Relaxed structures from a DFT study of Pt on B's site in BN (P63/mmc)

They can include metastable forms and reference structures, such as a clean host or a free molecule. Learned potentials proposed many of the starting structures, and made any amorphous part.

A periodic cell (B47N48Pt, charge -2, atomic moments summing to 0.8 μB), relaxed in r2SCAN+rVV10:
96
Lattice="3.7508 -6.4965 6.5286 -7.5016 0 6.5286 -5.001 -8.662 0" pbc="T T T"
N -3.745 -3.587 1.542
B -3.724 -9.347 1.634
N -3.619 -7.957 1.633
N -1.238 -3.584 1.633
B -2.504 -2.875 1.586
B 0.009 -2.851 1.609
N -2.511 -1.44 1.623
N 0.012 -1.416 1.582
B -1.258 -0.689 1.641
N -6.352 -7.966 1.708
B -1.239 -5.029 1.718
B -2.448 -7.206 1.772
B -3.767 -5.028 1.837
N -2.464 -5.748 1.866
N -4.989 -5.525 2.53
B -4.982 -5.776 4.19
N -4.984 -7.233 4.603
B -6.215 -7.933 4.739
B -3.752 -7.931 4.722
N -6.24 -5.045 4.679
N -3.719 -5.048 4.674
N -3.738 -9.379 4.831
N -7.479 -7.215 4.804
N -2.484 -7.216 4.782
B -7.466 -5.762 4.79
B -2.494 -5.766 4.784
B -6.23 -3.627 4.791
B -3.726 -3.63 4.792
N -4.978 -2.889 4.792
B -3.725 -12.254 4.924
N -4.983 -11.547 4.9
N -2.493 -11.529 4.913
B -7.477 -10.106 4.89
B -4.983 -10.101 4.859
B -2.49 -10.099 4.875
N -8.731 -9.382 4.892
N -6.233 -9.384 4.865
N -1.231 -9.375 4.884
B -8.721 -7.933 4.882
B -1.24 -7.934 4.859
N 0.02 -7.211 4.903
B 0.017 -5.768 4.926
N -1.229 -5.05 4.911
B -1.231 -3.608 4.905
N -2.479 -2.887 4.899
B -4.973 -1.453 4.871
N 1.273 -5.046 4.956
B -1.223 -12.213 5.23
Pt -1.251 -13.145 7.263
N -2.495 -10.079 8.075
B -3.733 -9.367 8.085
B -1.243 -9.366 8.064
N -6.22 -7.92 8.147
N -3.74 -7.918 8.063
N -1.25 -7.919 8.07
B -4.981 -7.192 8.102
B -2.493 -7.199 8.081
N -2.506 -5.755 8.133
N -4.991 -5.749 8.131
B -6.24 -5.023 8.146
B -3.746 -5.03 8.129
N -6.237 -3.582 8.149
N -6.246 -12.253 8.208
B -7.486 -11.53 8.183
N -9.969 -10.097 8.209
N -7.476 -10.088 8.185
N -4.986 -10.087 8.167
B -8.724 -9.364 8.22
B -6.227 -9.365 8.162
B -7.463 -7.195 8.208
B -0.001 -7.202 8.158
N -7.48 -5.75 8.193
B -1.261 -5.035 8.204
N -3.736 -3.591 8.161
B -4.982 -2.865 8.176
B -3.774 -13.714 8.33
B -4.985 -11.534 8.261
N -8.688 -7.923 8.274
N -0.037 -5.763 8.26
N -3.762 -12.249 8.415
B -2.469 -11.518 8.394
B -6.229 -12.251 11.447
N -7.461 -11.524 11.436
N -4.975 -11.539 11.42
B -7.477 -10.097 11.419
B -4.977 -10.1 11.417
N -6.225 -9.37 11.406
N -3.726 -9.376 11.418
B -6.233 -7.934 11.436
N -2.473 -7.216 11.448
B -7.459 -14.442 11.528
N -6.226 -13.706 11.466
B -3.726 -7.94 11.456
N -4.978 -7.213 11.468
B -4.991 -5.777 11.538
N -8.726 -13.718 11.652

A periodic cell (B99N100Pt, charge +1), relaxed in r2SCAN+rVV10:
200
Lattice="12.5026 0 0 6.2513 10.8276 0 0 0 13.0573" pbc="T T T"
N 11.191 0.686 1.263
N 8.732 0.723 1.39
B 9.971 1.45 1.374
N 16.245 9.366 1.388
B 14.998 10.102 1.414
B 17.494 10.075 1.374
B 7.488 1.449 1.506
B 16.252 7.925 1.504
N 13.756 9.386 1.517
N 6.247 0.724 1.572
N 7.498 2.89 1.568
N 9.997 2.887 1.573
B 6.248 3.612 1.629
B 8.743 3.615 1.577
N 6.252 5.054 1.638
N 8.753 5.056 1.603
N 11.251 5.072 1.586
B 5.002 5.77 1.626
B 7.502 5.775 1.613
B 9.999 5.784 1.572
B 12.507 5.784 1.625
B 15.007 5.772 1.646
N 5.002 7.214 1.564
N 7.505 7.218 1.603
N 10.008 7.222 1.572
N 12.509 7.223 1.586
N 15.003 7.213 1.568
B 6.252 7.93 1.577
B 8.759 7.932 1.574
B 11.259 7.944 1.575
B 13.757 7.942 1.555
N 6.249 9.38 1.575
N 8.768 9.373 1.59
N 11.26 9.386 1.589
B 10.013 10.104 1.629
B 12.507 10.108 1.558
N 3.754 0.72 1.703
B 5.001 1.448 1.651
N 4.999 2.889 1.684
B 11.226 3.642 1.703
N 3.751 5.05 1.682
N 13.753 5.056 1.699
B 7.518 10.067 1.708
B 3.751 3.609 1.754
B 2.516 1.445 1.898
N 2.499 2.886 1.905
B 13.761 3.621 1.894
N 1.355 0.619 2.067
N 12.466 3.028 2.061
Pt 12.171 1.256 2.847
N 15.008 10.11 4.847
B 6.253 0.72 4.891
B 8.746 0.721 4.879
N 5.006 1.444 4.941
N 7.506 1.444 4.875
N 10.013 1.45 4.943
B 5.004 2.888 4.948
B 7.501 2.889 4.905
N 6.253 3.609 4.911
N 8.755 3.611 4.932
B 3.752 5.057 4.946
B 6.251 5.054 4.911
B 8.751 5.058 4.928
N 5.001 5.778 4.908
N 7.501 5.775 4.91
N 10.002 5.776 4.934
N 15.005 5.781 4.939
B 5.001 7.218 4.9
B 7.505 7.216 4.927
B 10.003 7.22 4.919
B 12.502 7.223 4.905
B 15.002 7.222 4.887
N 6.253 7.944 4.928
N 8.752 7.94 4.933
N 11.252 7.941 4.898
N 13.754 7.943 4.869
N 16.256 7.946 4.869
B 11.255 9.383 4.905
B 13.751 9.383 4.855
B 16.248 9.381 4.875
N 12.504 10.106 4.871
N 17.514 10.113 4.939
B 3.764 0.719 5.003
B 10.001 2.906 4.995
N 3.754 3.612 4.988
B 11.252 5.066 4.99
B 13.757 5.067 5.002
N 12.504 5.779 4.961
B 6.266 9.375 4.992
B 8.763 9.378 4.99
N 10.006 10.105 4.962
B 1.293 0.711 5.123
B 11.244 0.718 5.055
N 2.516 1.447 5.095
N 12.527 1.458 5.085
B 2.512 2.895 5.069
B 12.514 2.931 5.123
N 11.255 3.618 5.064
N 13.763 3.622 5.094
N 7.51 10.104 5.063
N 8.753 0.722 8.147
N 13.754 9.384 8.146
N 16.255 9.384 8.145
B 15.003 10.105 8.148
N 1.251 0.722 8.208
N 3.752 0.722 8.207
N 6.252 0.722 8.165
N 11.254 0.722 8.163
B 2.504 1.444 8.222
B 5.003 1.444 8.192
B 7.501 1.444 8.161
B 10.001 1.444 8.171
B 12.504 1.444 8.209
N 2.502 2.888 8.225
N 5.002 2.887 8.192
N 7.503 2.887 8.165
N 10.003 2.887 8.178
N 12.504 2.887 8.208
B 3.753 3.61 8.208
B 6.252 3.609 8.178
B 8.751 3.61 8.177
B 11.252 3.611 8.201
B 13.755 3.611 8.222
N 3.752 5.053 8.19
N 6.252 5.053 8.172
N 8.753 5.053 8.176
N 11.253 5.053 8.195
N 13.754 5.053 8.205
B 5.002 5.774 8.177
B 7.502 5.774 8.175
B 10.003 5.775 8.187
B 12.504 5.776 8.195
B 15.005 5.775 8.19
N 5.002 7.218 8.162
N 7.503 7.218 8.174
N 10.003 7.218 8.18
N 12.504 7.218 8.173
N 15.004 7.218 8.162
B 6.252 7.938 8.174
B 8.753 7.939 8.186
B 11.253 7.94 8.178
B 13.754 7.94 8.162
B 16.254 7.939 8.159
N 6.252 9.384 8.176
N 8.753 9.384 8.195
N 11.254 9.384 8.174
B 7.504 10.104 8.2
B 10.004 10.105 8.197
B 12.503 10.106 8.163
B 17.504 10.104 8.169
B 1.249 0.72 11.436
B 6.25 0.719 11.401
B 8.751 0.719 11.359
B 11.255 0.72 11.385
N 5.001 1.44 11.439
N 7.501 1.441 11.38
N 10.002 1.441 11.37
N 12.504 1.441 11.401
B 5 2.884 11.444
B 7.501 2.884 11.402
B 10.002 2.885 11.398
B 12.503 2.882 11.436
N 6.251 3.606 11.428
N 8.751 3.606 11.408
N 11.252 3.605 11.43
B 3.75 5.049 11.443
B 6.251 5.049 11.426
B 8.752 5.05 11.42
B 11.252 5.049 11.434
B 13.753 5.049 11.45
N 5.001 5.771 11.426
N 7.501 5.771 11.424
N 10.002 5.771 11.429
N 12.502 5.771 11.438
N 15.003 5.771 11.437
B 5.001 7.214 11.399
B 7.502 7.215 11.418
B 10.002 7.215 11.425
B 12.502 7.215 11.416
B 15.003 7.214 11.399
N 6.251 7.937 11.405
N 8.752 7.937 11.428
N 11.252 7.937 11.419
N 13.753 7.937 11.393
N 16.253 7.936 11.377
B 6.252 9.381 11.397
B 8.752 9.381 11.434
B 11.252 9.381 11.416
B 13.752 9.38 11.374
B 16.253 9.38 11.358
N 7.501 10.103 11.43
N 10.002 10.102 11.438
N 12.502 10.103 11.395
N 15.003 10.102 11.351
N 17.504 10.102 11.37
B 3.75 0.719 11.451
N 2.5 1.44 11.469
B 2.5 2.884 11.47
N 3.75 3.606 11.464
N 13.752 3.606 11.469

A periodic cell (B99N100Pt, charge -1, atomic moments summing to 1.6 μB), relaxed in r2SCAN+rVV10:
200
Lattice="12.5026 0 0 6.2513 10.8276 0 0 0 13.0573" pbc="T T T"
N 11.189 0.686 1.215
B 9.996 1.438 1.407
B 17.495 10.103 1.402
N 8.733 0.723 1.481
N 9.993 2.898 1.508
N 11.242 5.086 1.518
B 9.998 5.785 1.543
B 6.251 7.942 1.548
B 8.758 7.933 1.543
B 16.251 7.935 1.548
N 6.256 9.372 1.502
N 8.775 9.361 1.519
N 16.244 9.368 1.474
B 15.003 10.106 1.504
N 3.767 0.717 1.619
N 6.252 0.722 1.596
B 5.001 1.441 1.624
B 7.496 1.445 1.558
N 7.495 2.89 1.578
B 6.245 3.607 1.623
B 8.753 3.609 1.554
B 11.249 3.64 1.628
N 3.747 5.05 1.646
N 6.248 5.052 1.626
N 8.748 5.057 1.581
N 13.756 5.07 1.607
B 4.996 5.771 1.616
B 7.5 5.775 1.599
B 12.503 5.784 1.569
B 15.001 5.777 1.61
N 4.999 7.212 1.568
N 7.503 7.214 1.577
N 10.006 7.221 1.556
N 12.506 7.228 1.575
N 15.002 7.219 1.582
B 11.256 7.943 1.568
B 13.755 7.944 1.579
N 11.262 9.383 1.582
N 13.755 9.385 1.571
B 7.526 10.09 1.623
B 10.01 10.103 1.576
B 12.507 10.107 1.586
N 4.996 2.887 1.657
B 3.734 3.601 1.704
B 2.498 1.424 1.787
N 2.494 2.885 1.813
B 13.733 3.619 1.786
N 1.353 0.628 1.908
N 12.472 3.027 1.918
Pt 12.126 1.225 2.915
B 3.755 0.72 4.937
B 6.252 0.721 4.903
B 11.243 0.715 4.946
N 5.003 1.443 4.912
N 7.498 1.444 4.932
B 5.002 2.887 4.914
B 7.5 2.887 4.927
N 3.753 3.61 4.937
N 6.251 3.609 4.909
B 3.752 5.052 4.913
B 6.251 5.052 4.902
B 8.751 5.053 4.921
B 13.755 5.056 4.94
N 5.001 5.773 4.907
N 7.501 5.773 4.905
N 10.001 5.775 4.919
N 12.503 5.775 4.925
N 15.005 5.775 4.914
B 5.001 7.216 4.924
B 7.502 7.216 4.918
B 10.002 7.217 4.897
B 12.503 7.218 4.891
B 15.004 7.217 4.901
N 8.753 7.938 4.916
N 11.253 7.939 4.888
N 13.753 7.939 4.891
N 16.253 7.935 4.929
B 8.753 9.381 4.95
B 11.253 9.383 4.89
B 13.755 9.384 4.895
N 10.004 10.104 4.922
N 12.503 10.105 4.891
N 15.004 10.105 4.936
B 1.272 0.713 5.032
B 8.749 0.724 4.971
N 2.511 1.444 5.002
B 2.505 2.889 4.975
B 9.996 2.888 5.021
B 12.508 2.909 5.036
N 8.749 3.611 4.957
N 11.249 3.615 5.042
N 13.76 3.616 5.006
B 11.251 5.053 4.954
N 6.252 7.935 4.952
B 6.25 9.376 5.015
B 16.255 9.378 4.969
N 7.506 10.097 5.035
N 9.986 1.449 5.056
N 12.521 1.453 5.098
N 17.502 10.086 5.053
N 1.251 0.722 8.196
N 3.751 0.722 8.182
N 6.252 0.722 8.168
N 8.752 0.721 8.179
N 11.253 0.722 8.192
B 2.501 1.443 8.192
B 5.001 1.443 8.175
B 7.502 1.443 8.173
B 10.003 1.443 8.185
B 12.502 1.443 8.201
N 2.501 2.887 8.192
N 5.001 2.887 8.175
N 7.502 2.887 8.173
N 10.003 2.888 8.189
N 12.503 2.887 8.197
B 3.751 3.609 8.18
B 6.252 3.609 8.171
B 8.753 3.609 8.179
B 11.253 3.609 8.191
B 13.753 3.609 8.192
N 3.751 5.053 8.172
N 6.252 5.053 8.167
N 8.752 5.053 8.172
N 11.253 5.053 8.182
N 13.753 5.053 8.182
B 5.001 5.775 8.168
B 7.502 5.775 8.168
B 10.003 5.774 8.174
B 12.503 5.774 8.177
B 15.003 5.774 8.173
N 5.001 7.218 8.168
N 7.502 7.218 8.169
N 10.003 7.218 8.167
N 12.503 7.218 8.165
N 15.003 7.218 8.165
B 6.252 7.941 8.175
B 8.752 7.94 8.172
B 11.253 7.94 8.165
B 13.753 7.94 8.164
B 16.254 7.941 8.169
N 6.252 9.383 8.186
N 8.753 9.383 8.18
N 11.253 9.384 8.165
N 13.753 9.383 8.162
N 16.253 9.383 8.176
B 7.502 10.105 8.188
B 10.002 10.105 8.176
B 12.503 10.105 8.165
B 15.004 10.105 8.172
B 17.504 10.106 8.183
B 1.248 0.724 11.434
B 3.75 0.723 11.441
B 6.252 0.723 11.413
B 8.755 0.723 11.389
B 11.257 0.724 11.418
N 2.501 1.444 11.447
N 5.002 1.444 11.43
N 7.502 1.444 11.395
N 10.002 1.444 11.385
N 12.505 1.445 11.395
B 5.001 2.887 11.437
B 7.503 2.888 11.409
B 10.004 2.886 11.409
B 12.504 2.883 11.434
N 3.752 3.609 11.445
N 6.252 3.609 11.419
N 8.752 3.609 11.4
N 11.253 3.609 11.417
N 13.754 3.609 11.444
B 3.751 5.052 11.433
B 6.252 5.053 11.418
B 8.753 5.052 11.409
B 11.253 5.05 11.421
B 13.754 5.051 11.437
N 5.002 5.774 11.414
N 7.502 5.774 11.406
N 10.002 5.774 11.405
N 12.504 5.774 11.415
N 15.004 5.774 11.423
B 5.003 7.218 11.402
B 7.502 7.218 11.406
B 10.002 7.218 11.409
B 12.504 7.217 11.41
B 15.005 7.218 11.406
N 6.252 7.939 11.393
N 8.752 7.94 11.403
N 11.253 7.94 11.403
N 13.754 7.94 11.398
N 16.254 7.939 11.388
B 6.252 9.386 11.404
B 8.751 9.385 11.421
B 11.252 9.384 11.413
B 13.755 9.384 11.396
B 16.257 9.385 11.386
N 7.502 10.106 11.415
N 10.003 10.106 11.419
N 12.504 10.106 11.402
N 15.004 10.106 11.38
N 17.505 10.105 11.381
B 2.5 2.886 11.455

A periodic cell (B99N100Pt, charge -3), relaxed in r2SCAN+rVV10:
200
Lattice="12.5026 0 0 6.2513 10.8276 0 0 0 13.0573" pbc="T T T"
Pt 12.487 2.104 0.77
N 11.238 5.066 1.471
N 13.747 5.066 1.465
B 10.006 5.773 1.546
B 12.492 5.772 1.466
B 14.979 5.773 1.54
N 12.493 7.227 1.496
N 1.372 0.694 1.643
N 3.745 5.071 1.631
N 6.241 5.074 1.646
N 8.737 5.071 1.635
B 4.987 5.795 1.626
B 7.496 5.795 1.627
N 4.99 7.238 1.605
N 7.493 7.237 1.609
N 10 7.222 1.557
N 14.986 7.223 1.554
B 8.755 7.948 1.626
B 11.248 7.943 1.558
B 13.738 7.944 1.553
B 16.231 7.949 1.616
B 6.242 7.98 1.608
N 6.243 9.409 1.603
N 11.254 9.384 1.63
N 13.734 9.385 1.619
B 12.494 10.112 1.643
N 6.242 0.727 1.675
N 11.122 0.698 1.708
B 5.009 1.457 1.731
B 7.475 1.457 1.726
N 5.003 2.903 1.708
N 7.48 2.904 1.71
B 3.738 3.619 1.74
B 6.242 3.628 1.678
B 8.745 3.62 1.749
B 11.274 3.594 1.734
B 13.71 3.595 1.731
N 8.769 9.372 1.698
N 16.22 9.374 1.68
B 7.519 10.145 1.653
B 10.007 10.11 1.71
B 14.981 10.112 1.696
B 17.47 10.148 1.667
N 3.799 0.72 1.793
N 8.688 0.721 1.782
B 2.535 1.436 1.789
B 9.951 1.437 1.812
N 2.529 2.901 1.869
N 9.952 2.902 1.891
N 12.495 3.158 2.521
B 12.502 2.883 4.133
N 12.503 1.421 4.568
N 13.765 3.607 4.646
B 1.23 0.724 4.709
B 11.273 0.724 4.709
N 11.241 3.607 4.654
N 2.498 1.437 4.793
N 10.005 1.437 4.801
B 2.485 2.89 4.765
B 10.019 2.89 4.773
B 11.251 5.023 4.759
B 13.755 5.023 4.756
N 12.503 5.766 4.761
B 12.503 7.2 4.835
B 3.738 0.722 4.869
B 6.252 0.719 4.923
B 8.765 0.722 4.874
N 5 1.438 4.931
N 7.503 1.438 4.934
B 4.996 2.884 4.933
B 7.508 2.884 4.936
N 3.751 3.604 4.92
N 8.752 3.605 4.928
B 3.748 5.044 4.907
B 6.252 5.047 4.935
B 8.755 5.044 4.91
N 5.002 5.769 4.934
N 7.501 5.769 4.935
N 10.002 5.768 4.889
N 15.004 5.768 4.888
B 5.002 7.212 4.911
B 7.502 7.212 4.911
B 10.002 7.207 4.89
B 15.004 7.206 4.889
N 6.252 7.932 4.91
N 8.752 7.933 4.915
N 11.253 7.933 4.879
N 13.753 7.933 4.879
N 16.254 7.933 4.914
B 6.252 9.381 4.858
B 8.746 9.382 4.882
B 11.25 9.377 4.893
B 13.756 9.377 4.894
B 16.261 9.382 4.885
N 7.5 10.097 4.857
N 10.002 10.1 4.901
N 12.503 10.1 4.909
N 15.004 10.099 4.904
N 17.506 10.097 4.86
N 6.252 3.604 4.957
N 1.251 0.733 8.141
N 3.751 0.733 8.146
N 11.253 0.733 8.144
B 2.499 1.456 8.136
B 5.001 1.454 8.15
B 10.005 1.457 8.14
B 12.503 1.459 8.13
N 2.501 2.898 8.131
N 10.003 2.898 8.135
N 12.504 2.898 8.128
B 3.749 3.619 8.14
B 8.755 3.619 8.142
B 11.256 3.619 8.127
B 13.751 3.619 8.125
N 3.751 5.064 8.143
N 8.752 5.064 8.143
N 11.253 5.064 8.121
N 13.753 5.064 8.12
B 10.005 5.784 8.131
B 12.503 5.783 8.121
B 15.001 5.784 8.132
N 10.003 7.23 8.135
N 12.503 7.23 8.127
N 15.004 7.23 8.138
B 8.753 7.952 8.143
B 11.253 7.95 8.134
B 13.753 7.95 8.136
B 16.253 7.952 8.147
N 8.752 9.395 8.146
N 11.253 9.395 8.144
N 13.754 9.395 8.147
B 7.502 10.12 8.143
B 10.002 10.118 8.143
B 12.503 10.117 8.148
B 15.005 10.117 8.148
B 17.505 10.119 8.146
N 6.252 0.733 8.156
N 8.753 0.733 8.151
B 7.503 1.454 8.152
N 5.002 2.898 8.153
N 7.502 2.898 8.155
B 6.252 3.619 8.155
N 6.252 5.063 8.157
B 5 5.785 8.151
B 7.503 5.785 8.15
N 5.002 7.229 8.154
N 7.502 7.229 8.152
B 6.252 7.952 8.152
N 6.252 9.395 8.151
N 16.254 9.395 8.151
N 9.995 5.777 11.343
B 6.253 0.717 11.442
N 5.003 1.438 11.436
N 7.503 1.438 11.436
B 5.001 2.884 11.427
B 7.506 2.884 11.426
B 10.016 2.899 11.447
N 3.758 3.607 11.397
N 6.253 3.604 11.416
N 8.749 3.607 11.393
N 11.241 3.623 11.426
N 13.769 3.624 11.435
B 3.754 5.049 11.391
B 6.253 5.048 11.413
B 8.753 5.049 11.384
B 11.249 5.042 11.381
B 13.761 5.043 11.387
N 5.007 5.772 11.4
N 7.5 5.772 11.395
N 12.505 5.774 11.369
N 15.014 5.777 11.35
B 5.005 7.215 11.424
B 7.502 7.215 11.419
B 10.001 7.213 11.378
B 12.505 7.206 11.381
B 15.009 7.213 11.386
N 6.253 7.938 11.436
N 8.751 7.938 11.402
N 11.252 7.936 11.377
N 13.757 7.937 11.383
N 16.258 7.938 11.411
B 11.253 9.377 11.421
B 13.757 9.377 11.425
N 10.004 10.101 11.444
N 12.504 10.1 11.425
N 15.006 10.101 11.448
B 3.746 0.722 11.467
B 8.76 0.722 11.466
N 2.504 1.444 11.496
N 10.002 1.444 11.491
B 2.491 2.899 11.453
B 6.253 9.383 11.5
B 8.752 9.381 11.456
B 16.257 9.381 11.462
N 7.505 10.102 11.502
N 17.504 10.102 11.503
B 1.261 0.719 11.604
B 11.245 0.72 11.601
N 12.503 1.431 11.724
B 12.504 2.949 11.87

A periodic cell (B99N100Pt, charge -2, atomic moments summing to 0.8 μB), relaxed in r2SCAN+rVV10:
200
Lattice="12.5026 0 0 6.2513 10.8276 0 0 0 13.0573" pbc="T T T"
N 1.31 0.672 1.348
B 2.492 1.415 1.395
N 2.509 2.893 1.378
N 12.491 2.967 1.352
B 13.728 3.619 1.387
N 3.775 0.717 1.491
B 5.004 1.441 1.546
B 3.739 3.603 1.496
B 11.273 3.615 1.54
N 3.752 5.056 1.543
N 13.761 5.079 1.467
B 12.501 5.779 1.534
B 15.003 5.781 1.527
B 7.516 10.124 1.544
N 6.253 0.721 1.579
N 8.731 0.719 1.581
B 7.5 1.443 1.591
N 5.003 2.888 1.555
N 7.499 2.889 1.626
B 6.25 3.608 1.605
B 8.763 3.603 1.645
N 6.25 5.054 1.617
N 8.749 5.055 1.623
N 11.242 5.077 1.555
B 4.998 5.777 1.598
B 7.502 5.777 1.624
B 10.002 5.78 1.609
N 5 7.218 1.615
N 7.502 7.217 1.622
N 10.004 7.22 1.62
N 12.502 7.226 1.58
N 15.002 7.223 1.562
B 8.756 7.939 1.615
B 11.253 7.941 1.603
B 13.752 7.942 1.574
B 16.251 7.942 1.577
B 6.251 7.956 1.642
N 8.767 9.365 1.571
N 11.258 9.381 1.591
N 13.747 9.382 1.579
N 16.24 9.371 1.576
B 10.004 10.104 1.552
B 12.502 10.106 1.584
B 15 10.105 1.583
N 9.999 2.89 1.677
N 6.251 9.382 1.679
B 10 1.43 1.758
B 17.49 10.114 1.758
N 11.129 0.653 2.034
Pt 12.76 1.623 2.983
B 1.246 0.717 4.838
B 12.494 2.883 4.809
B 3.749 0.728 4.926
B 6.253 0.724 4.895
B 8.755 0.725 4.937
N 5.008 1.446 4.915
N 7.502 1.446 4.913
B 5.004 2.888 4.913
B 7.502 2.89 4.914
N 3.759 3.614 4.942
N 6.253 3.611 4.905
N 8.745 3.613 4.942
B 13.757 5.047 4.925
B 3.753 5.054 4.912
B 6.253 5.054 4.899
B 8.751 5.054 4.915
B 11.248 5.05 4.921
N 5.004 5.775 4.903
N 7.501 5.774 4.905
N 9.998 5.779 4.919
N 12.503 5.777 4.903
N 15.009 5.779 4.913
B 5.003 7.217 4.908
B 7.503 7.217 4.91
B 10.002 7.218 4.898
B 12.503 7.215 4.882
B 15.006 7.218 4.892
N 6.252 7.933 4.934
N 8.753 7.935 4.913
N 11.254 7.941 4.887
N 13.755 7.941 4.884
N 16.255 7.939 4.909
B 8.749 9.382 4.914
B 11.251 9.386 4.882
B 13.756 9.385 4.887
B 16.258 9.383 4.934
N 10.005 10.105 4.904
N 12.505 10.106 4.887
N 15.005 10.106 4.921
B 11.24 0.713 5.01
N 2.519 1.449 4.981
N 9.995 1.447 5.007
B 2.505 2.891 4.966
B 10.002 2.897 4.965
N 11.233 3.624 4.963
N 13.767 3.622 4.977
B 6.259 9.379 4.957
N 7.506 10.083 4.953
N 17.503 10.096 5.002
N 12.495 1.434 5.12
B 13.752 3.608 8.148
N 1.251 0.721 8.163
N 3.752 0.721 8.157
N 6.252 0.721 8.158
N 8.752 0.721 8.174
N 11.253 0.721 8.178
B 2.5 1.443 8.151
B 5.001 1.442 8.154
B 7.502 1.443 8.164
B 10.004 1.444 8.174
B 12.504 1.444 8.166
N 2.501 2.887 8.154
N 5.002 2.887 8.155
N 7.502 2.887 8.164
N 10.003 2.887 8.174
N 12.503 2.887 8.162
B 3.749 3.608 8.151
B 6.252 3.608 8.157
B 8.754 3.608 8.165
B 11.255 3.608 8.159
N 3.751 5.053 8.152
N 6.252 5.053 8.157
N 8.752 5.053 8.162
N 11.253 5.053 8.159
N 13.753 5.053 8.153
B 5.001 5.774 8.155
B 7.502 5.774 8.158
B 10.004 5.774 8.157
B 12.503 5.774 8.151
B 15.002 5.774 8.15
N 5.001 7.218 8.161
N 7.502 7.218 8.161
N 10.003 7.218 8.155
N 12.503 7.219 8.151
N 15.003 7.218 8.154
B 6.252 7.941 8.163
B 8.753 7.941 8.157
B 11.253 7.94 8.15
B 13.753 7.94 8.152
B 16.253 7.94 8.161
N 6.252 9.384 8.172
N 8.753 9.384 8.159
N 11.253 9.383 8.152
N 13.753 9.384 8.157
N 16.253 9.383 8.171
B 7.502 10.107 8.16
B 10.002 10.106 8.153
B 12.503 10.105 8.154
B 15.004 10.105 8.167
B 17.505 10.106 8.173
B 1.247 0.723 11.444
B 3.749 0.723 11.398
B 6.253 0.722 11.409
B 8.756 0.722 11.441
B 11.259 0.724 11.449
N 2.502 1.443 11.388
N 5.003 1.443 11.388
N 7.503 1.443 11.418
N 10.004 1.442 11.443
N 12.503 1.442 11.402
B 2.5 2.885 11.394
B 5.002 2.887 11.393
B 7.504 2.887 11.424
B 10.006 2.886 11.439
B 12.504 2.881 11.441
N 3.754 3.609 11.371
N 6.253 3.608 11.402
N 8.753 3.608 11.425
N 11.252 3.608 11.412
N 13.755 3.608 11.386
B 11.254 5.048 11.412
B 13.754 5.048 11.393
B 3.753 5.051 11.389
B 6.253 5.052 11.412
B 8.754 5.051 11.424
N 5.003 5.774 11.399
N 7.503 5.773 11.416
N 10.003 5.773 11.409
N 12.504 5.773 11.39
N 15.006 5.773 11.381
B 5.004 7.218 11.418
B 7.503 7.218 11.423
B 10.002 7.216 11.412
B 12.504 7.215 11.401
B 15.006 7.216 11.402
N 6.253 7.938 11.422
N 8.753 7.938 11.411
N 11.253 7.939 11.4
N 13.755 7.939 11.397
N 16.255 7.939 11.412
B 6.254 9.385 11.437
B 8.75 9.385 11.415
B 11.252 9.383 11.405
B 13.755 9.383 11.413
B 16.258 9.385 11.437
N 7.503 10.103 11.413
N 10.003 10.104 11.396
N 12.504 10.105 11.402
N 15.005 10.105 11.422
N 17.505 10.105 11.44
